Relaxed structures: Ag2CdSiS2Se2

In Ag2CdSiS2Se2, one Se atom in 8 was replaced by As or Te. All runs used one cell of 32 atoms, in which the atoms and the lattice relaxed.

Ag2CdSiS2Se2 (C2), relaxed in r2SCAN:
{"group": "C2", "cell": {"a": 13.057, "b": 5.676, "c": 5.686, "beta": 115.06}, "sites": [["Ag", "4c", 0.2498, 0.989, 0.2878], ["Cd", "2a", 0, 0.509, 0], ["S", "4c", 0.1064, 0.2234, 0.3812], ["Se", "4c", 0.1208, 0.7857, 0.8342], ["Si", "2b", 0, 0.0155, 0.5]]}

Ag2CdSiS2Se2 (C2), relaxed in r2SCAN+D3(BJ):
{"group": "C2", "cell": {"a": 12.965, "b": 5.637, "c": 5.655, "beta": 115.05}, "sites": [["Ag", "4c", 0.2492, 0.9849, 0.2897], ["Cd", "2a", 0, 0.5143, 0], ["S", "4c", 0.1059, 0.2244, 0.3778], ["Se", "4c", 0.1222, 0.7856, 0.8331], ["Si", "2b", 0, 0.0165, 0.5]]}

Ag2CdSiS2Se2 (C2), relaxed in HSE12:
{"group": "C2", "cell": {"a": 13.134, "b": 5.68, "c": 5.686, "beta": 114.94}, "sites": [["Ag", "4c", 0.2497, 0.9949, 0.2796], ["Cd", "2a", 0, 0.5004, 0], ["S", "4c", 0.1067, 0.2228, 0.386], ["Se", "4c", 0.1175, 0.785, 0.8339], ["Si", "2b", 0, 0.0146, 0.5]]}

As substituting for Se in Ag2CdSiS2Se2 (C2), 1 in 8, relaxed in r2SCAN:
32
Lattice="2.457 5.6909 -5.1467 -2.438 5.6471 5.1075 13.064 0.0216 0.0766" pbc="T T T"
Ag 5.036 5.626 -3.649
S 9.425 4.154 -3.152
S 2.923 6.948 -3.171
Si 1.246 5.758 -2.585
Si 7.737 2.932 -2.532
S 6.066 4.106 -1.929
S 12.603 6.928 -1.917
Ag 3.99 2.752 -1.452
Ag 3.994 8.468 -1.454
Ag 10.424 5.659 -1.431
Se 2.001 4.451 -0.857
Se 1.976 10.13 -0.878
Se 8.553 1.666 -0.807
As 8.583 7.281 -0.754
Cd 6.547 0.106 -0.017
Cd 0.031 2.862 -0.011
Cd 6.617 5.775 0.004
Cd 13.072 8.551 0.03
Se 4.559 1.609 0.884
Se 11.094 4.442 0.888
Se 4.553 7.274 0.859
Se 11.103 10.132 0.868
Ag 9.051 8.502 1.44
Ag 2.568 5.602 1.491
Ag 9.076 2.824 1.584
S 0.456 6.919 1.935
S 6.966 4.121 1.969
Si 5.339 2.9 2.635
Si 11.84 5.761 2.609
S 3.633 4.092 3.192
S 10.159 6.957 3.18
Ag 8.086 5.588 3.666

As substituting for Se in Ag2CdSiS2Se2 (C2), 1 in 8, relaxed in PBEsol:
32
Lattice="2.4501 5.6518 -5.1236 -2.4284 5.603 5.0799 12.8528 0.0246 -0.0035" pbc="T T T"
Ag 4.986 5.59 -3.666
S 9.314 4.137 -3.195
S 2.935 6.905 -3.158
Si 7.624 2.915 -2.565
Si 1.244 5.719 -2.575
Si 7.694 8.522 -2.532
S 5.947 4.092 -1.958
S 12.379 6.896 -1.995
Ag 3.931 2.749 -1.46
Ag 10.293 5.594 -1.493
Ag 3.944 8.409 -1.464
Se 1.974 10.038 -0.864
Se 8.435 1.643 -0.833
Se 1.99 4.41 -0.837
As 8.501 7.223 -0.773
Cd 6.43 0.102 -0.066
Cd 12.855 8.488 -0.056
Cd 0.031 2.837 -0.003
Cd 6.525 5.743 -0.047
Se 4.458 1.592 0.824
Se 10.887 4.399 0.794
Se 4.456 7.205 0.796
Se 10.895 10.051 0.765
Ag 8.906 8.452 1.405
Ag 8.916 2.806 1.497
Ag 2.516 5.574 1.458
S 6.868 4.104 1.906
S 0.464 6.883 1.923
Si 11.634 5.721 2.518
S 3.523 4.068 3.129
S 9.942 6.911 3.1
Ag 7.923 5.552 3.588

As substituting for Se in Ag2CdSiS2Se2 (C2), 1 in 8, relaxed in r2SCAN+D3(BJ):
32
Lattice="2.4429 5.6533 -5.1165 -2.4226 5.6064 5.0745 12.983 0.023 0.0751" pbc="T T T"
Ag 4.995 5.568 -3.616
S 9.362 4.138 -3.152
S 2.908 6.906 -3.169
Si 1.241 5.723 -2.572
Si 7.69 2.917 -2.517
S 6.026 4.08 -1.901
S 12.522 6.882 -1.895
Ag 3.976 2.709 -1.451
Ag 3.98 8.392 -1.456
Ag 10.368 5.599 -1.43
Se 2.01 4.42 -0.857
Se 1.982 10.061 -0.879
Se 8.524 1.659 -0.805
As 8.556 7.241 -0.749
Cd 6.51 0.137 -0.024
Cd 0.036 2.865 -0.016
Cd 6.576 5.767 -0.008
Cd 12.994 8.516 0.022
Se 4.514 1.593 0.884
Se 11.01 4.406 0.881
Se 4.508 7.22 0.855
Se 11.021 10.063 0.859
Ag 2.541 5.544 1.493
Ag 8.987 8.442 1.454
Ag 9.006 2.791 1.591
S 6.918 4.101 1.931
S 0.453 6.876 1.905
Si 5.308 2.883 2.619
Si 11.766 5.725 2.586
S 3.609 4.066 3.187
S 10.091 6.912 3.168
Ag 8.044 5.525 3.628

Te substituting for Se in Ag2CdSiS2Se2 (C2), 1 in 8, relaxed in r2SCAN:
32
Lattice="2.4496 5.7232 -5.1821 -2.4451 5.6866 5.1438 13.0833 0.0053 0.0861" pbc="T T T"
Ag 5.034 5.651 -3.693
S 9.389 4.145 -3.196
S 2.945 6.997 -3.185
Si 7.732 2.95 -2.565
Si 1.258 5.82 -2.605
S 6.043 4.121 -1.969
S 12.643 6.989 -1.935
Ag 3.954 2.778 -1.492
Ag 10.657 5.479 -1.47
Ag 4.002 8.522 -1.463
Se 1.987 4.494 -0.877
Se 1.984 10.19 -0.885
Se 8.513 1.658 -0.829
Te 8.667 7.324 -0.742
Cd 6.531 0.075 0.016
Cd 0.042 2.889 0.015
Cd 6.497 5.741 0.011
Cd 13.081 8.608 0.041
Se 4.539 1.647 0.854
Se 11.114 4.436 0.946
Se 4.517 7.327 0.858
Se 11.123 10.207 0.903
Ag 9.085 2.786 1.544
Ag 2.52 5.651 1.47
Ag 9.146 8.607 1.709
S 0.422 6.975 1.942
S 6.99 4.154 1.968
Si 5.303 2.986 2.558
Si 11.852 5.78 2.657
S 3.618 4.154 3.176
S 10.171 6.941 3.3
Ag 8.041 5.615 3.738

Te substituting for Se in Ag2CdSiS2Se2 (C2), 1 in 8, relaxed in PBEsol:
32
Lattice="2.4415 5.6855 -5.1558 -2.4369 5.6485 5.1171 12.8604 0.0052 0.0006" pbc="T T T"
Ag 4.975 5.62 -3.702
S 9.285 4.126 -3.226
S 2.951 6.962 -3.174
Si 7.62 2.93 -2.593
Si 1.255 5.784 -2.595
S 5.923 4.105 -2
S 12.406 6.953 -2.012
Ag 3.895 2.767 -1.499
Ag 10.488 5.452 -1.516
Ag 3.943 8.47 -1.472
Se 8.396 1.632 -0.851
Se 1.98 4.454 -0.861
Se 1.976 10.109 -0.867
Te 8.544 7.268 -0.773
Cd 6.419 0.068 -0.026
Cd 0.042 2.87 0.015
Cd 6.389 5.698 -0.032
Cd 12.853 8.547 -0.048
Se 4.434 1.623 0.792
Se 10.896 4.394 0.844
Se 4.417 7.268 0.797
Se 10.902 10.124 0.802
Ag 2.47 5.622 1.43
Ag 8.919 2.771 1.465
Ag 8.989 8.542 1.636
S 6.891 4.135 1.913
S 0.432 6.941 1.926
Si 5.193 2.966 2.502
Si 11.634 5.742 2.559
S 3.499 4.138 3.118
S 9.943 6.899 3.211
Ag 7.875 5.577 3.664

Te substituting for Se in Ag2CdSiS2Se2 (C2), 1 in 8, relaxed in r2SCAN+D3(BJ):
32
Lattice="2.4342 5.6833 -5.1508 -2.4285 5.6444 5.1106 12.9965 0.0066 0.0849" pbc="T T T"
Ag 4.991 5.593 -3.661
S 9.322 4.125 -3.201
S 2.93 6.956 -3.181
Si 7.679 2.934 -2.551
Si 1.252 5.785 -2.591
S 5.999 4.097 -1.941
S 12.554 6.941 -1.91
Ag 3.939 2.735 -1.492
Ag 10.599 5.406 -1.475
Ag 3.989 8.444 -1.463
Se 1.995 4.462 -0.877
Se 1.99 10.116 -0.885
Se 8.479 1.651 -0.828
Te 8.639 7.276 -0.739
Cd 6.49 0.109 0.011
Cd 0.046 2.894 0.012
Cd 6.457 5.734 0.004
Cd 12.996 8.571 0.035
Se 4.49 1.635 0.855
Se 11.022 4.4 0.942
Se 4.467 7.271 0.855
Se 11.034 10.133 0.896
Ag 9.013 2.747 1.549
Ag 2.49 5.588 1.473
Ag 9.075 8.541 1.721
S 6.947 4.131 1.934
S 0.418 6.929 1.911
Si 5.271 2.969 2.543
Si 11.772 5.742 2.638
S 3.594 4.129 3.171
S 10.099 6.893 3.295
Ag 7.995 5.551 3.703

Te substituting for Se in Ag2CdSiS2Se2 (C2), 1 in 8, relaxed in HSE12:
32
Lattice="2.4486 5.7264 -5.1754 -2.4458 5.6935 5.1405 13.1677 0.0034 0.1264" pbc="T T T"
Ag 5.08 5.688 -3.713
S 2.944 6.991 -3.157
S 9.446 4.137 -3.132
Si 1.255 5.816 -2.599
Si 7.779 2.944 -2.54
S 6.089 4.118 -1.973
S 12.733 6.998 -1.917
Ag 3.951 2.824 -1.445
Ag 10.697 5.555 -1.393
Ag 3.992 8.561 -1.418
Se 1.95 4.494 -0.866
Se 1.953 10.197 -0.875
Se 8.516 1.646 -0.801
Te 8.654 7.318 -0.722
Cd 0.034 2.844 0.023
Cd 6.532 5.683 0.044
Cd 13.163 8.57 0.091
Se 4.613 1.649 0.864
Se 4.596 7.335 0.873
Se 11.233 10.213 0.941
Se 11.227 4.444 0.981
Ag 2.572 5.696 1.438
Ag 9.171 2.82 1.521
Ag 9.236 8.616 1.671
S 7.033 4.147 2.023
S 0.428 6.975 1.969
Si 5.337 2.983 2.574
Si 11.939 5.78 2.698
S 3.655 4.153 3.17
S 10.259 6.948 3.312
Ag 8.086 5.665 3.804
Cd 4.125 5.708 5.19
